Relaxed structures: Cd3ZnTe4

In Cd3ZnTe4, every Te atom was replaced by O, S or Se. Each began in the structure of Cd3ZnTe4, and the atoms and the lattice relaxed within its symmetry.

Cd3ZnTe4 (P-43m), relaxed in PBEsol+D3(BJ) (GPAW):
{"group": "P-43m", "cell": {"a": 6.29}, "sites": [["Cd", "3c", 0, 0.5, 0.5], ["Te", "4e", 0.2397, 0.2397, 0.2397], ["Zn", "1a", 0, 0, 0]]}

Cd3ZnTe4 (P-43m), relaxed in vdW-DF2 (VASP):
{"group": "P-43m", "cell": {"a": 6.7}, "sites": [["Cd", "3c", 0, 0.5, 0.5], ["Te", "4e", 0.24, 0.24, 0.24], ["Zn", "1a", 0, 0, 0]]}

Cd3ZnTe4 (P-43m), relaxed in rev-vdW-DF2 (CP2K):
{"group": "P-43m", "cell": {"a": 6.498}, "sites": [["Cd", "3c", 0, 0.5, 0.5], ["Te", "4e", 0.2396, 0.2396, 0.2396], ["Zn", "1a", 0, 0, 0]]}

Cd3ZnO4 (P-43m), relaxed in r2SCAN (our DFT code):
{"group": "P-43m", "cell": {"a": 4.936}, "sites": [["Cd", "3c", 0, 0.5, 0.5], ["O", "4e", 0.2317, 0.2317, 0.2317], ["Zn", "1a", 0, 0, 0]]}

Cd3ZnO4 (P-43m), relaxed in PBEsol+D3(BJ) (GPAW):
{"group": "P-43m", "cell": {"a": 4.887}, "sites": [["Cd", "3c", 0, 0.5, 0.5], ["O", "4e", 0.2321, 0.2321, 0.2321], ["Zn", "1a", 0, 0, 0]]}

Cd3ZnO4 (P-43m), relaxed in vdW-DF2 (VASP):
{"group": "P-43m", "cell": {"a": 5.105}, "sites": [["Cd", "3c", 0, 0.5, 0.5], ["O", "4e", 0.2318, 0.2318, 0.2318], ["Zn", "1a", 0, 0, 0]]}

Cd3ZnO4 (P-43m), relaxed in rev-vdW-DF2 (CP2K):
{"group": "P-43m", "cell": {"a": 4.989}, "sites": [["Cd", "3c", 0, 0.5, 0.5], ["O", "4e", 0.2318, 0.2318, 0.2318], ["Zn", "1a", 0, 0, 0]]}

Cd3ZnS4 (P-43m), relaxed in PBEsol+D3(BJ) (GPAW):
{"group": "P-43m", "cell": {"a": 5.648}, "sites": [["Cd", "3c", 0, 0.5, 0.5], ["S", "4e", 0.2369, 0.2369, 0.2369], ["Zn", "1a", 0, 0, 0]]}

Cd3ZnS4 (P-43m), relaxed in vdW-DF2 (VASP):
{"group": "P-43m", "cell": {"a": 5.95}, "sites": [["Cd", "3c", 0, 0.5, 0.5], ["S", "4e", 0.2367, 0.2367, 0.2367], ["Zn", "1a", 0, 0, 0]]}

Cd3ZnS4 (P-43m), relaxed in rev-vdW-DF2 (CP2K):
{"group": "P-43m", "cell": {"a": 5.785}, "sites": [["Cd", "3c", 0, 0.5, 0.5], ["S", "4e", 0.2366, 0.2366, 0.2366], ["Zn", "1a", 0, 0, 0]]}

Cd3ZnSe4 (P-43m), relaxed in r2SCAN (our DFT code):
{"group": "P-43m", "cell": {"a": 6.014}, "sites": [["Cd", "3c", 0, 0.5, 0.5], ["Se", "4e", 0.2376, 0.2376, 0.2376], ["Zn", "1a", 0, 0, 0]]}

Cd3ZnSe4 (P-43m), relaxed in PBEsol+D3(BJ) (GPAW):
{"group": "P-43m", "cell": {"a": 5.901}, "sites": [["Cd", "3c", 0, 0.5, 0.5], ["Se", "4e", 0.238, 0.238, 0.238], ["Zn", "1a", 0, 0, 0]]}

Cd3ZnSe4 (P-43m), relaxed in vdW-DF2 (VASP):
{"group": "P-43m", "cell": {"a": 6.253}, "sites": [["Cd", "3c", 0, 0.5, 0.5], ["Se", "4e", 0.2381, 0.2381, 0.2381], ["Zn", "1a", 0, 0, 0]]}

Cd3ZnSe4 (P-43m), relaxed in rev-vdW-DF2 (CP2K):
{"group": "P-43m", "cell": {"a": 6.062}, "sites": [["Cd", "3c", 0, 0.5, 0.5], ["Se", "4e", 0.2379, 0.2379, 0.2379], ["Zn", "1a", 0, 0, 0]]}
